Na4ZnHg3As4 (I-42m)

Na4ZnHg3As4 was modelled from NaZnAs (P4/nmm) by replacing 75% of the Zn by Hg in an ordered pattern.

r2SCAN: meta-GGA DFT (our DFT code), gave the structure
PBEsol: plane-wave DFT (our DFT code), relaxed for itself
PET-OMat-S: machine-learned potential, relaxed for itself

Computing times, on virtual CPUs of a shared Intel Xeon (Granite Rapids) server
Method | k-points | One run
r2SCAN (our DFT code) | 5×5×5 | 3.1 min on 1 CPU
r2SCAN (GPAW) | 5×5×5 | not given
PBEsol (our DFT code) | 5×5×5 | 2 min on 1 CPU
r2SCAN+SOC (our DFT code) | 5×5×5 | 6.5 min on 4 CPUs
PET-OMat-S | n/a | under 1 s on 1 CPU
One run is the wall time to compute the 12-atom cell from scratch, at fixed geometry with those k-points, plus any analysis of its bands, orbitals and charges, which differs between methods.

The density of states is a broadened average over interpolated bands, and can be 20% or more from the value at the Fermi level itself. The orbitals' densities at the program's own Fermi level add up to more than the r2SCAN density of states. Two such values in three are over 10% too low, and some by half.

data_Na4ZnHg3As4
_symmetry_space_group_name_H-M 'I-42m'
_symmetry_Int_Tables_number 121
_cell_length_a 6.2
_cell_length_b 6.2
_cell_length_c 14.361
_cell_angle_alpha 90
_cell_angle_beta 90
_cell_angle_gamma 90
loop_
_atom_site_label
_atom_site_fract_x
_atom_site_fract_y
_atom_site_fract_z
Na1 0.2606 0.2606 0.3272
Hg1 0 0.5 0
Hg2 0 0 0
Zn1 0 0 0.5
As1 0.2677 0.2677 0.1177

At 0 K, PBEsol finds a vibration that is very soft or unstable. Its r2SCAN energy of mixing from NaZnAs and NaHgAs in the P4/nmm structure is +12 meV/atom.

Property | Method and value
Formation energy (eV/atom) | r2SCAN gives −0.315, PBEsol gives −0.239, PET-OMat-S gives −0.211
Volume per atom (Å³) | r2SCAN gives 23.01, PBEsol gives 22.62, PET-OMat-S gives 23.97
Density of states within 0.4 eV of E_F (states/eV per atom) | r2SCAN gives 0.09, PBEsol gives 0.14

It has no band gap in r2SCAN.